Relaxed structures: GaInN2

In GaInN2, one In atom in 9 was replaced by Si, Zn or Pb. All runs used one cell of 36 atoms, in which the atoms and the lattice relaxed.

Si substituting for In in GaInN2 (P3m1), 1 in 9, relaxed in LDA (Quantum ESPRESSO):
{"group": "R3m", "cell": {"a": 9.883, "c": 16.205}, "sites": [["Ga", "9b", 0.2176, 0.1088, 0.9484], ["Ga", "9b", 0.2215, 0.1107, 0.6129], ["Ga", "9b", 0.2222, 0.1111, 0.275], ["In", "3a", 0, 0, 0.4462], ["In", "3a", 0, 0, 0.7802], ["In", "18c", 0.0015, 0.3366, 0.7791], ["N", "3a", 0, 0, 0.2224], ["N", "3a", 0, 0, 0.5774], ["N", "3a", 0, 0, 0.9109], ["N", "9b", 0.1912, 0.0956, 0.0706], ["N", "9b", 0.2204, 0.1102, 0.3924], ["N", "9b", 0.2218, 0.4436, 0.3969], ["N", "18c", 0.0027, 0.334, 0.5784], ["Si", "3a", 0, 0, 0.1097]]}

Zn substituting for In in GaInN2 (P3m1), 1 in 9, relaxed in LDA (Quantum ESPRESSO):
{"group": "R3m", "cell": {"a": 9.88, "c": 16.325}, "sites": [["Ga", "9b", 0.2183, 0.1092, 0.9441], ["Ga", "9b", 0.2198, 0.1099, 0.6141], ["Ga", "9b", 0.2218, 0.4436, 0.946], ["In", "3a", 0, 0, 0.1134], ["In", "3a", 0, 0, 0.4457], ["In", "18c", 0, 0.3295, 0.7792], ["N", "3a", 0, 0, 0.2441], ["N", "3a", 0, 0, 0.5757], ["N", "3a", 0, 0, 0.9047], ["N", "9b", 0.2105, 0.1052, 0.7308], ["N", "9b", 0.2214, 0.4429, 0.063], ["N", "9b", 0.2214, 0.1107, 0.0616], ["N", "18c", 0.0005, 0.3336, 0.2437], ["Zn", "3a", 0, 0, 0.7798]]}

Pb substituting for In in GaInN2 (P3m1), 1 in 9, relaxed in LDA (Quantum ESPRESSO):
{"group": "R3m", "cell": {"a": 9.98, "c": 16.475}, "sites": [["Ga", "9b", 0.2209, 0.4418, 0.6144], ["Ga", "9b", 0.2219, 0.4438, 0.2771], ["Ga", "9b", 0.2221, 0.1111, 0.2792], ["In", "3a", 0, 0, 0.1119], ["In", "3a", 0, 0, 0.4447], ["In", "18c", 0.0011, 0.3336, 0.1128], ["N", "3a", 0, 0, 0.2431], ["N", "3a", 0, 0, 0.576], ["N", "3a", 0, 0, 0.9173], ["N", "9b", 0.2197, 0.4394, 0.3933], ["N", "9b", 0.2216, 0.4431, 0.7303], ["N", "9b", 0.2221, 0.4443, 0.0621], ["N", "18c", 0.0005, 0.3336, 0.5767], ["Pb", "3a", 0, 0, 0.7804]]}
